Relaxed structures: Tl2SnF6

In Tl2SnF6, every Tl atom was replaced by K, In or Cs. Each began in the structure of Tl2SnF6, and the atoms and the lattice relaxed within its symmetry.

In2SnF6 (Fm-3m), unstable to distortion according to a learned potential, relaxed in PBEsol (GPAW):
{"group": "Fm-3m", "cell": {"a": 8.58}, "sites": [["F", "24e", 0, 0, 0.2309], ["In", "8c", 0.25, 0.25, 0.25], ["Sn", "4a", 0, 0, 0]]}

Cs2SnF6 (Fm-3m), relaxed in r2SCAN (VASP):
{"group": "Fm-3m", "cell": {"a": 9.143}, "sites": [["Cs", "8c", 0.25, 0.25, 0.25], ["F", "24e", 0, 0, 0.2168], ["Sn", "4a", 0, 0, 0]]}

K2SnF6 (Fm-3m), held on the lattice of Tl2SnF6, relaxed in r2SCAN (VASP):
{"group": "Fm-3m", "cell": {"a": 8.653}, "sites": [["F", "24e", 0, 0, 0.2287], ["K", "8c", 0.25, 0.25, 0.25], ["Sn", "4a", 0, 0, 0]]}

K2SnF6 (Fm-3m), held on the lattice of Tl2SnF6, relaxed in PBEsol (GPAW):
{"group": "Fm-3m", "cell": {"a": 8.633}, "sites": [["F", "24e", 0, 0, 0.2289], ["K", "8c", 0.25, 0.25, 0.25], ["Sn", "4a", 0, 0, 0]]}
